Computed properties of TlO4F (F-43m)

This crystal was built from TlO4Cl (F-43m) by replacing Cl by F.

We optimised the atoms and lattice with plane-wave PBE in VASP, keeping the symmetry. For comparison we relaxed it with the machine-learned potential SevenNet-l3i5 and r2SCAN (GPAW).

Computing times, on virtual CPUs of a shared server
Method | k-points | One run
PBE (VASP) | 8×8×8 | not given
r2SCAN (GPAW) | 8×8×8 | 2.4 min on 4 CPUs
SevenNet-l3i5 | n/a | under 1 s on 1 CPU
One run is the wall time to compute the 6-atom cell from scratch, at fixed geometry with those k-points, plus any analysis of its bands, orbitals and charges, which differs between methods.

A machine-learned potential finds that this structure, once disturbed, distorts and gains at least 1205 meV per atom. The density of states is a broadened average over interpolated bands, and can be 20% or more from the value at the Fermi level itself.

data_TlO4F
_symmetry_space_group_name_H-M 'F-43m'
_symmetry_Int_Tables_number 216
_cell_length_a 7.392
_cell_length_b 7.392
_cell_length_c 7.392
_cell_angle_alpha 90
_cell_angle_beta 90
_cell_angle_gamma 90
loop_
_atom_site_label
_atom_site_fract_x
_atom_site_fract_y
_atom_site_fract_z
O1 0.0922 0.0922 0.4078
F1 0.25 0.25 0.25
Tl1 0.25 0.25 0.75

Formation energy (eV/atom): PBE gives 1.053, SevenNet-l3i5 gives 0.883, r2SCAN gives 1.287
Volume per atom (Å³): PBE gives 16.83, SevenNet-l3i5 gives 18.32, r2SCAN gives 16.05
Density of states at E_F (states/eV per atom): PBE gives 2.28, r2SCAN gives 2.21
Highest phonon at Γ (cm⁻¹): PBE gives 607, SevenNet-l3i5 gives 1086

It has no band gap in PBE, and the states at the Fermi level are mainly O p.

At 0 K, PBE finds it unstable, with imaginary vibration at the zone centre (down to 614i cm⁻¹). In PBE it is unstable against its elements.